Relaxed structures: CeNbO4

Films of CeNbO4 with (010) faces were cut to different thicknesses. Each has the bulk's composition, and bare surfaces. The in-plane lattice was held at the bulk's, and all atoms relaxed.

The (010) surface of CeNbO4 (C2/c), 5.6 Å film, spin-polarized, relaxed in PBEsol:
12
Lattice="5.4576 -0.0012 0 -0.588 5.0768 0 0 0 17.918" pbc="T T F"
O 3.574 2.922 6.603
O 1.001 4.692 6.603
Ce -0.147 1.269 7.515
Nb 2.288 3.807 7.552
O 3.766 0.05 8.572
O 1.397 2.487 8.572
O 1.037 0.051 9.346
O 4.126 2.486 9.346
Ce 2.582 1.269 10.403
Nb -0.441 3.808 10.366
O 0.846 2.923 11.315
O 3.73 4.691 11.315

The (010) surface of CeNbO4 (C2/c), 16.8 Å film, spin-polarized, relaxed in PBEsol:
36
Lattice="5.4576 -0.0012 0 -0.588 5.0768 0 0 0 29.1055" pbc="T T F"
O 3.618 2.974 6.577
O 0.958 4.64 6.577
Ce -0.147 1.269 7.541
Nb 2.288 3.807 7.504
O 3.658 0.131 8.507
O 1.506 2.406 8.507
O 4.284 2.62 9.395
O 0.292 4.994 9.395
Ce 2.582 1.269 10.31
Nb -0.441 3.808 10.649
O 0.97 2.683 11.4
O 3.605 4.931 11.4
O 1.283 0.148 12.095
O 3.881 2.389 12.095
Nb -0.147 1.269 12.835
Ce 2.288 3.807 13.232
O 4.661 0.02 14.078
O 0.503 2.517 14.078
O 1.932 0.021 15.027
O 3.232 2.517 15.027
Ce -0.441 3.808 15.873
Nb 2.582 1.269 16.27
O 4.012 0.148 17.011
O 1.152 2.389 17.011
O 3.699 2.682 17.705
O 0.876 4.932 17.705
Nb 2.288 3.807 18.456
Ce -0.147 1.269 18.795
O 1.555 2.621 19.71
O 3.02 4.993 19.71
O 0.929 0.132 20.598
O 4.234 2.405 20.598
Ce 2.582 1.269 21.565
Nb -0.441 3.808 21.601
O 0.889 2.975 22.529
O 3.687 4.639 22.529
